Relaxed structures: WRuO4

Films of WRuO4 with (100) faces were cut to different thicknesses. Each has the bulk's composition, and bare surfaces. Indices refer to the conventional cell of the ordered crystal (Cmmm). On the tetragonal axes of the simpler crystal in which Ru and W aren't told apart, (100) is of the type {110}. The in-plane lattice was held at the bulk's, and all atoms relaxed.

The (100) surface of WRuO4 (Cmmm), 10.2 Å film, relaxed in PBE (VASP):
18
Lattice="6.9088 0 0 0 2.8304 0 0 0 22.752" pbc="T T F"
O 0 0 6.464
O 2.104 1.415 7.667
O 4.805 1.415 7.667
Ru 0 1.415 7.76
W 3.454 0 8.11
O 0 0 9.431
O 3.454 0 9.919
W 0 0 11.376
O 1.426 1.415 11.376
Ru 3.454 1.415 11.376
O 5.482 1.415 11.376
O 3.454 0 12.833
O 0 0 13.321
W 3.454 0 14.642
Ru 0 1.415 14.992
O 2.104 1.415 15.085
O 4.805 1.415 15.085
O 0 0 16.288

The (100) surface of WRuO4 (Cmmm), 13.6 Å film, relaxed in PBE (VASP):
24
Lattice="6.9088 0 0 0 2.8304 0 0 0 26.1592" pbc="T T F"
O 0 0 6.33
Ru 0 1.415 7.613
O 2.106 1.415 7.686
O 4.803 1.415 7.686
W 3.454 0 8.173
O 0 0 9.313
O 3.454 0 9.975
W 0 0 11.17
O 1.423 1.415 11.36
O 5.486 1.415 11.36
Ru 3.454 1.415 11.561
O 3.454 0 12.936
O 0 0 13.223
Ru 0 1.415 14.598
O 2.032 1.415 14.8
O 4.877 1.415 14.8
W 3.454 0 14.989
O 0 0 16.184
O 3.454 0 16.846
W 0 0 17.986
O 1.348 1.415 18.473
Ru 3.454 1.415 18.546
O 5.56 1.415 18.473
O 3.454 0 19.829
